Relaxed structures: Cu2HgSnSe4

In Cu2HgSnSe4, one Sn atom in 4 was replaced by Ga, Pb or Bi. All runs used one cell of 32 atoms, in which the atoms and the lattice relaxed.

Cu2HgSnSe4 (Pmn21), relaxed in PBEsol:
{"group": "Pmn2_1", "cell": {"a": 8.195, "b": 7.017, "c": 6.71}, "sites": [["Cu", "4b", 0.2492, 0.1651, 0.9995], ["Hg", "2a", 0, 0.3449, 0.4974], ["Se", "2a", 0, 0.3109, 0.102], ["Se", "2a", 0, 0.7053, 0.6154], ["Se", "4b", 0.2469, 0.8529, 0.1437], ["Sn", "2a", 0, 0.6682, 0.0016]]}

Ga substituting for Sn in Cu2HgSnSe4 (Pmn21), 1 in 4, relaxed in PBEsol:
32
Lattice="0 6.9787 6.702 0 -6.9669 6.6896 8.1254 0.0059 6.6958" pbc="T T T"
Se 0 2.101 2.579
Hg 0 -2.439 3.332
Cu 2.023 1.163 3.39
Se 1.897 1.094 5.767
Se 4.05 -2.071 5.94
Se 0 -2.17 5.979
Se 0 4.661 6.099
Sn 0 -4.668 6.682
Cu 6.116 -1.166 6.686
Cu 2.008 -1.102 6.678
Ga 0 2.295 6.702
Hg 4.013 2.352 6.71
Se 2.038 -1.016 9.065
Se 6.071 -0.99 9.07
Se 0 2.087 9.139
Se 2.054 5.982 9.076
Se 4.058 -4.789 9.363
Se 4.068 2.184 9.369
Sn 4.063 -2.285 10.045
Cu 2.009 1.17 10.014
Cu 6.103 1.169 10.085
Sn 4.063 4.688 10.051
Hg 0 -2.362 10.182
Se 6.116 -5.953 12.397
Se 2.01 1.02 12.403
Se 6.229 1.1 12.463
Se 4.075 -2.065 12.636
Cu 2.009 -1.16 13.382
Cu 6.117 -1.096 13.374
Hg 4.112 2.358 13.406
Se 6.088 -1.01 15.761
Cu 6.117 1.176 16.71

Pb substituting for Sn in Cu2HgSnSe4 (Pmn21), 1 in 4, relaxed in PBEsol:
32
Lattice="0 7.0274 6.7203 0 -7.037 6.7304 8.2227 -0.0048 6.7254" pbc="T T T"
Se 0 2.08 2.594
Cu 2.066 1.137 3.339
Hg 0 -2.456 3.404
Se 2.078 0.965 5.71
Se 4.126 -2.088 5.949
Se 0 4.979 5.994
Se 0 -2.183 6.064
Sn 0 -4.694 6.73
Cu 2.071 -1.18 6.726
Cu 6.169 -1.138 6.718
Pb 0 2.362 6.721
Hg 4.052 2.411 6.734
Se 6.151 -1.068 9.117
Se 2.095 -1.034 9.117
Se 2.072 5.964 9.112
Se 4.11 -4.853 9.397
Se 0 2.029 9.421
Se 4.113 2.179 9.392
Hg 0 -2.411 10.098
Sn 4.11 -2.343 10.075
Cu 6.157 1.132 10.064
Cu 2.078 1.157 10.119
Sn 4.113 4.69 10.07
Se 6.144 0.961 12.436
Se 6.177 -5.97 12.514
Se 2.045 1.062 12.509
Se 4.097 -2.093 12.674
Cu 2.053 -1.143 13.443
Cu 6.152 -1.185 13.452
Hg 4.17 2.407 13.459
Se 6.128 -1.039 15.843
Cu 6.144 1.152 16.844

Bi substituting for Sn in Cu2HgSnSe4 (Pmn21), 1 in 4, relaxed in PBEsol:
32
Lattice="0 7.0267 6.7377 0 -7.0668 6.78 8.1931 -0.0201 6.7589" pbc="T T T"
Se 0 2.105 2.577
Cu 2.061 1.126 3.306
Hg 0 -2.48 3.446
Se 2.074 0.919 5.678
Se 0 5.06 5.943
Se 4.112 -2.126 5.985
Se 0 -2.207 6.111
Sn 0 -4.733 6.756
Cu 2.064 -1.196 6.764
Cu 6.133 -1.151 6.758
Bi 0 2.369 6.787
Hg 3.979 2.394 6.774
Se 6.142 -1.102 9.149
Se 2.1 -1.037 9.149
Se 2.051 5.945 9.128
Se 4.087 2.168 9.43
Se 4.106 -4.879 9.452
Se 0 1.996 9.589
Hg 0 -2.414 10.139
Sn 4.097 -2.362 10.135
Cu 6.132 1.106 10.065
Sn 4.096 4.685 10.114
Cu 2.096 1.116 10.215
Se 6.119 0.899 12.437
Se 6.112 -6.006 12.623
Se 2.082 1.041 12.602
Se 4.081 -2.146 12.744
Cu 2.061 -1.171 13.517
Cu 6.129 -1.216 13.523
Hg 4.214 2.374 13.533
Se 6.093 -1.057 15.908
Cu 6.097 1.096 16.974
